Relaxed structures: HfZrAl3C4

In HfZrAl3C4, every Zr atom was replaced by Ti, Nb or Ta. Each began in the structure of HfZrAl3C4, and the atoms and the lattice relaxed within its symmetry.

HfTaAl3C4 (P-6m2), held on the lattice of HfZrAl3C4, relaxed in PBEsol:
{"group": "P-6m2", "cell": {"a": 3.326, "c": 22.043}, "sites": [["Al", "1a", 0, 0, 0], ["Al", "1d", "1/3", "2/3", 0.5], ["Al", "2i", "2/3", "1/3", 0.0938], ["Al", "2i", "2/3", "1/3", 0.4064], ["C", "1e", "2/3", "1/3", 0], ["C", "1f", "2/3", "1/3", 0.5], ["C", "2g", 0, 0, 0.1264], ["C", "2h", "1/3", "2/3", 0.3747], ["C", "2i", "2/3", "1/3", 0.2542], ["Hf", "2h", "1/3", "2/3", 0.1969], ["Ta", "2g", 0, 0, 0.3068]]}
